Relaxed structures: AlB5N5P

Hydrostatic pressure was applied to AlB5N5P. The atoms and the lattice relaxed at each pressure.

AlB5N5P (P3m1), unstable to distortion according to a learned potential, relaxed in PBE+D3(BJ) (VASP):
{"group": "P3m1", "cell": {"a": 2.681, "c": 19.12}, "sites": [["Al", "1a", 0, 0, 0.6828], ["B", "1a", 0, 0, 0.0225], ["B", "1a", 0, 0, 0.3309], ["B", "1b", "1/3", "2/3", 0.1647], ["B", "1b", "1/3", "2/3", 0.502], ["B", "1b", "1/3", "2/3", 0.8386], ["N", "1b", "1/3", "2/3", 0.3298], ["N", "1b", "1/3", "2/3", 0.6502], ["N", "1c", "2/3", "1/3", 0.1642], ["N", "1c", "2/3", "1/3", 0.5004], ["N", "1c", "2/3", "1/3", 0.8344], ["P", "1b", "1/3", "2/3", 0.9795]]}

AlB5N5P (P3m1), unstable to distortion according to a learned potential, relaxed in r2SCAN+D3(BJ) (VASP):
{"group": "P3m1", "cell": {"a": 2.689, "c": 19.75}, "sites": [["Al", "1a", 0, 0, 0.671], ["B", "1a", 0, 0, 0.0269], ["B", "1a", 0, 0, 0.3327], ["B", "1b", "1/3", "2/3", 0.1727], ["B", "1b", "1/3", "2/3", 0.4971], ["B", "1b", "1/3", "2/3", 0.8348], ["N", "1b", "1/3", "2/3", 0.3316], ["N", "1b", "1/3", "2/3", 0.6441], ["N", "1c", "2/3", "1/3", 0.1719], ["N", "1c", "2/3", "1/3", 0.4957], ["N", "1c", "2/3", "1/3", 0.8332], ["P", "1b", "1/3", "2/3", 0.9882]]}

AlB5N5P (P3m1), at 2 GPa, relaxed in PBE+D3(BJ) (VASP):
{"group": "P3m1", "cell": {"a": 2.649, "c": 18.568}, "sites": [["Al", "1a", 0, 0, 0.6823], ["B", "1a", 0, 0, 0.029], ["B", "1a", 0, 0, 0.333], ["B", "1b", "1/3", "2/3", 0.1695], ["B", "1b", "1/3", "2/3", 0.5005], ["B", "1b", "1/3", "2/3", 0.8351], ["N", "1b", "1/3", "2/3", 0.3318], ["N", "1b", "1/3", "2/3", 0.6447], ["N", "1c", "2/3", "1/3", 0.1691], ["N", "1c", "2/3", "1/3", 0.4985], ["N", "1c", "2/3", "1/3", 0.829], ["P", "1b", "1/3", "2/3", 0.9776]]}

AlB5N5P (P3m1), at 4 GPa, relaxed in PBE+D3(BJ) (VASP):
{"group": "P3m1", "cell": {"a": 2.642, "c": 18.039}, "sites": [["Al", "1a", 0, 0, 0.682], ["B", "1a", 0, 0, 0.0307], ["B", "1a", 0, 0, 0.3336], ["B", "1b", "1/3", "2/3", 0.1711], ["B", "1b", "1/3", "2/3", 0.5002], ["B", "1b", "1/3", "2/3", 0.8351], ["N", "1b", "1/3", "2/3", 0.332], ["N", "1b", "1/3", "2/3", 0.6423], ["N", "1c", "2/3", "1/3", 0.1705], ["N", "1c", "2/3", "1/3", 0.4975], ["N", "1c", "2/3", "1/3", 0.8274], ["P", "1b", "1/3", "2/3", 0.9777]]}

AlB5N5P (P3m1), at 6 GPa, relaxed in PBE+D3(BJ) (VASP):
{"group": "P3m1", "cell": {"a": 2.624, "c": 17.121}, "sites": [["Al", "1a", 0, 0, 0.6967], ["B", "1a", 0, 0, 0.0225], ["B", "1a", 0, 0, 0.3331], ["B", "1b", "1/3", "2/3", 0.166], ["B", "1b", "1/3", "2/3", 0.5049], ["B", "1b", "1/3", "2/3", 0.8424], ["N", "1b", "1/3", "2/3", 0.3314], ["N", "1b", "1/3", "2/3", 0.6488], ["N", "1c", "2/3", "1/3", 0.1657], ["N", "1c", "2/3", "1/3", 0.5012], ["N", "1c", "2/3", "1/3", 0.8215], ["P", "1b", "1/3", "2/3", 0.9657]]}

AlB5N5P (P3m1), at 8 GPa, relaxed in PBE+D3(BJ) (VASP):
{"group": "P3m1", "cell": {"a": 2.619, "c": 16.79}, "sites": [["Al", "1a", 0, 0, 0.6954], ["B", "1a", 0, 0, 0.0245], ["B", "1a", 0, 0, 0.3337], ["B", "1b", "1/3", "2/3", 0.1677], ["B", "1b", "1/3", "2/3", 0.5051], ["B", "1b", "1/3", "2/3", 0.842], ["N", "1b", "1/3", "2/3", 0.3317], ["N", "1b", "1/3", "2/3", 0.6461], ["N", "1c", "2/3", "1/3", 0.167], ["N", "1c", "2/3", "1/3", 0.5004], ["N", "1c", "2/3", "1/3", 0.8199], ["P", "1b", "1/3", "2/3", 0.9665]]}

AlB5N5P (P3m1), at 8 GPa, relaxed in r2SCAN+D3(BJ) (VASP):
{"group": "P3m1", "cell": {"a": 2.637, "c": 17.113}, "sites": [["Al", "1a", 0, 0, 0.6851], ["B", "1a", 0, 0, 0.0262], ["B", "1a", 0, 0, 0.334], ["B", "1b", "1/3", "2/3", 0.1709], ["B", "1b", "1/3", "2/3", 0.5021], ["B", "1b", "1/3", "2/3", 0.8395], ["N", "1b", "1/3", "2/3", 0.3317], ["N", "1b", "1/3", "2/3", 0.6449], ["N", "1c", "2/3", "1/3", 0.1696], ["N", "1c", "2/3", "1/3", 0.4981], ["N", "1c", "2/3", "1/3", 0.8255], ["P", "1b", "1/3", "2/3", 0.9724]]}
